Relaxed structures: Hf3TiP4

The crystal structure of Hf3TiP4 was changed from P-6m2 to P3m1 or P2/c. The composition was held, and the atoms and the lattice relaxed within each structure's symmetry.

Hf3TiP4 (P-6m2), relaxed in r2SCAN (VASP):
{"group": "P-6m2", "cell": {"a": 3.624, "c": 24.328}, "sites": [["Hf", "2g", 0, 0, 0.4318], ["Hf", "2i", "2/3", "1/3", 0.1765], ["Hf", "2i", "2/3", "1/3", 0.3127], ["P", "1e", "2/3", "1/3", 0], ["P", "1f", "2/3", "1/3", 0.5], ["P", "2g", 0, 0, 0.2445], ["P", "2h", "1/3", "2/3", 0.1162], ["P", "2h", "1/3", "2/3", 0.3722], ["Ti", "2g", 0, 0, 0.063]]}

Hf3TiP4 (P-6m2), relaxed in PBEsol (VASP):
{"group": "P-6m2", "cell": {"a": 3.588, "c": 24.237}, "sites": [["Hf", "2g", 0, 0, 0.4316], ["Hf", "2i", "2/3", "1/3", 0.1757], ["Hf", "2i", "2/3", "1/3", 0.3122], ["P", "1e", "2/3", "1/3", 0], ["P", "1f", "2/3", "1/3", 0.5], ["P", "2g", 0, 0, 0.2439], ["P", "2h", "1/3", "2/3", 0.1151], ["P", "2h", "1/3", "2/3", 0.3719], ["Ti", "2g", 0, 0, 0.0627]]}

Hf3TiP4 (P2/c), relaxed in PBEsol (VASP):
{"group": "P2/c", "cell": {"a": 6.274, "b": 7.25, "c": 6.285, "beta": 109.56}, "sites": [["Hf", "2e", 0, 0.1244, 0.25], ["Hf", "2e", 0, 0.3742, 0.75], ["Hf", "2f", 0.5, 0.3743, 0.25], ["P", "4g", 0.2538, 0.3707, 0.5041], ["P", "4g", 0.2588, 0.1201, 0.0002], ["Ti", "2f", 0.5, 0.1259, 0.75]]}
